Relaxed structures: CoPdSbAs

Biaxial strain was applied to CoPdSbAs in the (001) plane. Positive strain is tensile. Indices refer to the conventional cell of the ordered crystal (Pmm2). The atoms and the rest of the lattice relaxed, so that the only stress is the imposed one.

CoPdSbAs (Pmm2), relaxed in PBEsol (VASP):
{"group": "Pmm2", "cell": {"a": 3.747, "b": 5.31, "c": 6.697}, "sites": [["As", "1b", 0, 0.5, 0.3045], ["As", "1d", 0.5, 0.5, 0.8557], ["Co", "2g", 0, 0.2669, 0.0027], ["Pd", "2h", 0.5, 0.2555, 0.4963], ["Sb", "1a", 0, 0, 0.6928], ["Sb", "1c", 0.5, 0, 0.149]]}

CoPdSbAs (Pmm2), -2.4% biaxial strain in the (001) plane, relaxed in r2SCAN (VASP):
{"group": "Pmm2", "cell": {"a": 3.681, "b": 5.237, "c": 6.916}, "sites": [["As", "1b", 0, 0.5, 0.2964], ["As", "1d", 0.5, 0.5, 0.8522], ["Co", "2g", 0, 0.265, 0.0025], ["Pd", "2h", 0.5, 0.2545, 0.4961], ["Sb", "1a", 0, 0, 0.6988], ["Sb", "1c", 0.5, 0, 0.1553]]}

CoPdSbAs (Pmm2), -2.4% biaxial strain in the (001) plane, relaxed in PBEsol (VASP):
{"group": "Pmm2", "cell": {"a": 3.657, "b": 5.182, "c": 6.9}, "sites": [["As", "1b", 0, 0.5, 0.2968], ["As", "1d", 0.5, 0.5, 0.8501], ["Co", "2g", 0, 0.2645, 0.0022], ["Pd", "2h", 0.5, 0.2546, 0.4964], ["Sb", "1a", 0, 0, 0.6995], ["Sb", "1c", 0.5, 0, 0.1564]]}

CoPdSbAs (Pmm2), -1.2% biaxial strain in the (001) plane, relaxed in r2SCAN (VASP):
{"group": "Pmm2", "cell": {"a": 3.726, "b": 5.301, "c": 6.817}, "sites": [["As", "1b", 0, 0.5, 0.3001], ["As", "1d", 0.5, 0.5, 0.8549], ["Co", "2g", 0, 0.2662, 0.0028], ["Pd", "2h", 0.5, 0.2549, 0.496], ["Sb", "1a", 0, 0, 0.6956], ["Sb", "1c", 0.5, 0, 0.1519]]}

CoPdSbAs (Pmm2), -1.2% biaxial strain in the (001) plane, relaxed in PBEsol (VASP):
{"group": "Pmm2", "cell": {"a": 3.702, "b": 5.246, "c": 6.797}, "sites": [["As", "1b", 0, 0.5, 0.3006], ["As", "1d", 0.5, 0.5, 0.8529], ["Co", "2g", 0, 0.2656, 0.0025], ["Pd", "2h", 0.5, 0.255, 0.4963], ["Sb", "1a", 0, 0, 0.6962], ["Sb", "1c", 0.5, 0, 0.1527]]}

CoPdSbAs (Pmm2), +1.2% biaxial strain in the (001) plane, relaxed in r2SCAN (VASP):
{"group": "Pmm2", "cell": {"a": 3.817, "b": 5.43, "c": 6.627}, "sites": [["As", "1b", 0, 0.5, 0.3075], ["As", "1d", 0.5, 0.5, 0.8598], ["Co", "2g", 0, 0.2687, 0.003], ["Pd", "2h", 0.5, 0.2557, 0.4961], ["Sb", "1a", 0, 0, 0.6892], ["Sb", "1c", 0.5, 0, 0.1452]]}

CoPdSbAs (Pmm2), +1.2% biaxial strain in the (001) plane, relaxed in PBEsol (VASP):
{"group": "Pmm2", "cell": {"a": 3.792, "b": 5.374, "c": 6.599}, "sites": [["As", "1b", 0, 0.5, 0.3084], ["As", "1d", 0.5, 0.5, 0.8583], ["Co", "2g", 0, 0.2682, 0.0028], ["Pd", "2h", 0.5, 0.256, 0.4964], ["Sb", "1a", 0, 0, 0.6894], ["Sb", "1c", 0.5, 0, 0.1455]]}

CoPdSbAs (Pmm2), +2.4% biaxial strain in the (001) plane, relaxed in r2SCAN (VASP):
{"group": "Pmm2", "cell": {"a": 3.862, "b": 5.494, "c": 6.535}, "sites": [["As", "1b", 0, 0.5, 0.311], ["As", "1d", 0.5, 0.5, 0.8618], ["Co", "2g", 0, 0.2701, 0.003], ["Pd", "2h", 0.5, 0.2562, 0.4966], ["Sb", "1a", 0, 0, 0.686], ["Sb", "1c", 0.5, 0, 0.1421]]}

CoPdSbAs (Pmm2), +2.4% biaxial strain in the (001) plane, relaxed in PBEsol (VASP):
{"group": "Pmm2", "cell": {"a": 3.837, "b": 5.437, "c": 6.503}, "sites": [["As", "1b", 0, 0.5, 0.3121], ["As", "1d", 0.5, 0.5, 0.8606], ["Co", "2g", 0, 0.2695, 0.0029], ["Pd", "2h", 0.5, 0.2565, 0.4967], ["Sb", "1a", 0, 0, 0.6859], ["Sb", "1c", 0.5, 0, 0.1421]]}

CoPdSbAs (Pmm2), +2.4% biaxial strain in the (001) plane, other dimensions held, relaxed in r2SCAN (VASP):
{"group": "Pmm2", "cell": {"a": 3.862, "b": 5.494, "c": 6.721}, "sites": [["As", "1b", 0, 0.5, 0.3066], ["As", "1d", 0.5, 0.5, 0.8608], ["Co", "2g", 0, 0.2694, 0.0036], ["Pd", "2h", 0.5, 0.2554, 0.4954], ["Sb", "1a", 0, 0, 0.689], ["Sb", "1c", 0.5, 0, 0.1456]]}

CoPdSbAs (Pmm2), +2.4% biaxial strain in the (001) plane, other dimensions held, relaxed in PBEsol (VASP):
{"group": "Pmm2", "cell": {"a": 3.837, "b": 5.437, "c": 6.697}, "sites": [["As", "1b", 0, 0.5, 0.3074], ["As", "1d", 0.5, 0.5, 0.8591], ["Co", "2g", 0, 0.2688, 0.0033], ["Pd", "2h", 0.5, 0.2557, 0.4957], ["Sb", "1a", 0, 0, 0.6894], ["Sb", "1c", 0.5, 0, 0.1459]]}
